Relaxed structures: Pb4Cd4S7Se

A uniaxial stress strained Pb4Cd4S7Se along [001]. Positive strain is tensile. Indices refer to the conventional cell of the ordered crystal (Cm). The atoms and the rest of the lattice relaxed, so that the only stress is the imposed one.

Pb4Cd4S7Se (Cm), -1.2% uniaxial strain along [001], relaxed in PBEsol (VASP):
{"group": "Cm", "cell": {"a": 16.832, "b": 8.777, "c": 6.088, "beta": 90.16}, "sites": [["Cd", "2a", 0.3336, 0.5, 0.5136], ["Cd", "2a", 0.3394, 0, 0.5105], ["Cd", "4b", 0.416, 0.2497, 0.0166], ["Pb", "2a", 0.1716, 0, 0.0632], ["Pb", "2a", 0.1752, 0.5, 0.0476], ["Pb", "4b", 0.0737, 0.2578, 0.548], ["S", "2a", 0.1838, 0.5, 0.5869], ["S", "2a", 0.3458, 0, 0.0928], ["S", "2a", 0.3473, 0.5, 0.0964], ["S", "4b", 0.0679, 0.2524, 0.0835], ["S", "4b", 0.4035, 0.2519, 0.5979], ["Se", "2a", 0.1811, 0, 0.5807]]}

Pb4Cd4S7Se (Cm), +1.2% uniaxial strain along [001], relaxed in PBEsol (VASP):
{"group": "Cm", "cell": {"a": 16.717, "b": 8.74, "c": 6.236, "beta": 90.18}, "sites": [["Cd", "2a", 0.334, 0.5, 0.5094], ["Cd", "2a", 0.3393, 0, 0.5066], ["Cd", "4b", 0.4159, 0.2495, 0.0121], ["Pb", "2a", 0.1717, 0, 0.0565], ["Pb", "2a", 0.176, 0.5, 0.0384], ["Pb", "4b", 0.0732, 0.2586, 0.5381], ["S", "2a", 0.1841, 0.5, 0.5923], ["S", "2a", 0.3469, 0, 0.1015], ["S", "2a", 0.3487, 0.5, 0.105], ["S", "4b", 0.068, 0.2529, 0.0879], ["S", "4b", 0.4022, 0.2516, 0.6065], ["Se", "2a", 0.1805, 0, 0.585]]}

Pb4Cd4S7Se (Cm), +2.4% uniaxial strain along [001], relaxed in PBEsol (VASP):
{"group": "Cm", "cell": {"a": 16.657, "b": 8.719, "c": 6.31, "beta": 90.19}, "sites": [["Cd", "2a", 0.3342, 0.5, 0.5083], ["Cd", "2a", 0.3392, 0, 0.5055], ["Cd", "4b", 0.4159, 0.2495, 0.0108], ["Pb", "2a", 0.1719, 0, 0.0522], ["Pb", "2a", 0.1765, 0.5, 0.0333], ["Pb", "4b", 0.0729, 0.2589, 0.5325], ["S", "2a", 0.1841, 0.5, 0.5942], ["S", "2a", 0.3475, 0, 0.1062], ["S", "2a", 0.3494, 0.5, 0.1097], ["S", "4b", 0.0681, 0.2531, 0.0892], ["S", "4b", 0.4016, 0.2515, 0.6112], ["Se", "2a", 0.1802, 0, 0.5872]]}

Pb4Cd4S7Se (Cm), +2.4% uniaxial strain along [001], other dimensions held, relaxed in PBEsol (VASP):
{"group": "Cm", "cell": {"a": 16.776, "b": 8.758, "c": 6.31, "beta": 90.17}, "sites": [["Cd", "2a", 0.3342, 0.5, 0.5091], ["Cd", "2a", 0.3396, 0, 0.5063], ["Cd", "4b", 0.4157, 0.2497, 0.0114], ["Pb", "2a", 0.1717, 0, 0.0525], ["Pb", "2a", 0.1759, 0.5, 0.0334], ["Pb", "4b", 0.0732, 0.2585, 0.533], ["S", "2a", 0.184, 0.5, 0.5934], ["S", "2a", 0.3475, 0, 0.1061], ["S", "2a", 0.3489, 0.5, 0.1093], ["S", "4b", 0.0681, 0.2526, 0.089], ["S", "4b", 0.4019, 0.2516, 0.6106], ["Se", "2a", 0.1804, 0, 0.5862]]}
